Relaxed structures: Cr

The amount of Lu in Cr was varied, by putting it in place of one Cr atom (14-fold site) in cells of 32, 16 and 8 atoms. In each cell the atoms and the lattice relaxed.

Cr (Pm-3n), relaxed in SCAN (VASP):
{"group": "Pm-3n", "cell": {"a": 4.477}, "sites": [["Cr", "2a", 0, 0, 0], ["Cr", "6c", 0, 0.5, 0.25]]}

Lu substituting for Cr (14-fold site) in Cr (Pm-3n), 3.12% Lu, relaxed in r2SCAN (our DFT code):
{"group": "I-4m2", "cell": {"a": 9.102, "c": 9.109}, "sites": [["Cr", "2b", 0, 0, 0.5], ["Cr", "2c", 0, 0.5, 0.25], ["Cr", "2d", 0, 0.5, 0.75], ["Cr", "4e", 0, 0, 0.2661], ["Cr", "4f", 0, 0.5, 0.0021], ["Cr", "8i", 0, 0.2511, 0.3742], ["Cr", "8i", 0, 0.2609, 0.8708], ["Cr", "16j", 0.1254, 0.2503, 0.6241], ["Cr", "16j", 0.1268, 0.2561, 0.1251], ["Lu", "2a", 0, 0, 0]]}

Lu substituting for Cr (14-fold site) in Cr (Pm-3n), 3.12% Lu, relaxed in PBEsol (our DFT code):
{"group": "I-4m2", "cell": {"a": 9.055, "c": 9.066}, "sites": [["Cr", "2b", 0, 0, 0.5], ["Cr", "2c", 0, 0.5, 0.25], ["Cr", "2d", 0, 0.5, 0.75], ["Cr", "4e", 0, 0, 0.2649], ["Cr", "4f", 0, 0.5, 0.002], ["Cr", "8i", 0, 0.2511, 0.3743], ["Cr", "8i", 0, 0.2605, 0.8709], ["Cr", "16j", 0.1251, 0.25, 0.6242], ["Cr", "16j", 0.1267, 0.256, 0.1252], ["Lu", "2a", 0, 0, 0]]}

Lu substituting for Cr (14-fold site) in Cr (Pm-3n), 3.12% Lu, relaxed in HSE06 (our DFT code):
{"group": "I-4m2", "cell": {"a": 9.049, "c": 9.053}, "sites": [["Cr", "2b", 0, 0, 0.5], ["Cr", "2c", 0, 0.5, 0.25], ["Cr", "2d", 0, 0.5, 0.75], ["Cr", "4e", 0, 0, 0.2698], ["Cr", "4f", 0, 0.5, 0.0025], ["Cr", "8i", 0, 0.2517, 0.3739], ["Cr", "8i", 0, 0.2633, 0.8707], ["Cr", "16j", 0.1273, 0.2514, 0.6243], ["Cr", "16j", 0.1278, 0.2573, 0.125], ["Lu", "2a", 0, 0, 0]]}

Lu substituting for Cr (14-fold site) in Cr (Pm-3n), 3.12% Lu, relaxed in HISS (our DFT code):
{"group": "I-4m2", "cell": {"a": 9.038, "c": 9.013}, "sites": [["Cr", "2b", 0, 0, 0.5], ["Cr", "2c", 0, 0.5, 0.25], ["Cr", "2d", 0, 0.5, 0.75], ["Cr", "4e", 0, 0, 0.2722], ["Cr", "4f", 0, 0.5, 0.0029], ["Cr", "8i", 0, 0.252, 0.3733], ["Cr", "8i", 0, 0.2646, 0.8697], ["Cr", "16j", 0.1286, 0.2582, 0.1246], ["Cr", "16j", 0.1289, 0.2519, 0.6245], ["Lu", "2a", 0, 0, 0]]}

Lu substituting for Cr (14-fold site) in Cr (Pm-3n), 6.25% Lu, relaxed in r2SCAN (our DFT code):
{"group": "I-42m", "cell": {"a": 6.503, "c": 9.211}, "sites": [["Cr", "2b", 0, 0, 0.5], ["Cr", "4e", 0, 0, 0.2683], ["Cr", "8i", 0.2389, 0.2389, 0.3678], ["Cr", "16j", 0.1166, 0.3722, 0.6234], ["Lu", "2a", 0, 0, 0]]}

Lu substituting for Cr (14-fold site) in Cr (Pm-3n), 6.25% Lu, relaxed in PBEsol (our DFT code):
{"group": "I-42m", "cell": {"a": 6.465, "c": 9.16}, "sites": [["Cr", "2b", 0, 0, 0.5], ["Cr", "4e", 0, 0, 0.2665], ["Cr", "8i", 0.2402, 0.2402, 0.3686], ["Cr", "16j", 0.1178, 0.372, 0.6237], ["Lu", "2a", 0, 0, 0]]}

Lu substituting for Cr (14-fold site) in Cr (Pm-3n), 6.25% Lu, relaxed in HSE06 (our DFT code):
{"group": "I-42m", "cell": {"a": 6.491, "c": 9.213}, "sites": [["Cr", "2b", 0, 0, 0.5], ["Cr", "4e", 0, 0, 0.2727], ["Cr", "8i", 0.2325, 0.2325, 0.3645], ["Cr", "16j", 0.1084, 0.3721, 0.623], ["Lu", "2a", 0, 0, 0]]}

Lu substituting for Cr (14-fold site) in Cr (Pm-3n), 6.25% Lu, relaxed in HISS (our DFT code):
{"group": "I-42m", "cell": {"a": 6.489, "c": 9.195}, "sites": [["Cr", "2b", 0, 0, 0.5], ["Cr", "4e", 0, 0, 0.2745], ["Cr", "8i", 0.2311, 0.2311, 0.3622], ["Cr", "16j", 0.1062, 0.371, 0.6227], ["Lu", "2a", 0, 0, 0]]}

Lu substituting for Cr (14-fold site) in Cr (Pm-3n), 12.5% Lu, relaxed in r2SCAN (our DFT code) (doubtful):
{"group": "P-4m2", "cell": {"a": 4.651, "c": 4.738}, "sites": [["Cr", "1d", 0, 0, 0.5], ["Cr", "2g", 0, 0.5, 0.2705], ["Cr", "4k", 0.2615, 0.5, 0.75], ["Lu", "1a", 0, 0, 0]]}

Lu substituting for Cr (14-fold site) in Cr (Pm-3n), 12.5% Lu, relaxed in PBEsol (our DFT code):
{"group": "P-4m2", "cell": {"a": 4.626, "c": 4.7}, "sites": [["Cr", "1d", 0, 0, 0.5], ["Cr", "2g", 0, 0.5, 0.2708], ["Cr", "4k", 0.2581, 0.5, 0.75], ["Lu", "1a", 0, 0, 0]]}

Lu substituting for Cr (14-fold site) in Cr (Pm-3n), 12.5% Lu, relaxed in LDA (VASP):
{"group": "P-4m2", "cell": {"a": 4.566, "c": 4.674}, "sites": [["Cr", "1d", 0, 0, 0.5], ["Cr", "2g", 0, 0.5, 0.2723], ["Cr", "4k", 0.2598, 0.5, 0.75], ["Lu", "1a", 0, 0, 0]]}

Lu substituting for Cr (14-fold site) in Cr (Pm-3n), 12.5% Lu, relaxed in SCAN (VASP):
{"group": "P-4m2", "cell": {"a": 4.611, "c": 4.768}, "sites": [["Cr", "1d", 0, 0, 0.5], ["Cr", "2g", 0, 0.5, 0.2718], ["Cr", "4k", 0.2731, 0.5, 0.7496], ["Lu", "1a", 0, 0, 0]]}

Lu substituting for Cr (14-fold site) in Cr (Pm-3n), 12.5% Lu, relaxed in HSE06 (our DFT code):
{"group": "P-4m2", "cell": {"a": 4.615, "c": 4.796}, "sites": [["Cr", "1d", 0, 0, 0.5], ["Cr", "2g", 0, 0.5, 0.2716], ["Cr", "4k", 0.2757, 0.5, 0.7501], ["Lu", "1a", 0, 0, 0]]}

Lu substituting for Cr (14-fold site) in Cr (Pm-3n), 12.5% Lu, relaxed in HISS (our DFT code):
{"group": "P-4m2", "cell": {"a": 4.66, "c": 4.823}, "sites": [["Cr", "1d", 0, 0, 0.5], ["Cr", "2g", 0, 0.5, 0.2946], ["Cr", "4k", 0.2831, 0.5, 0.743], ["Lu", "1a", 0, 0, 0]]}
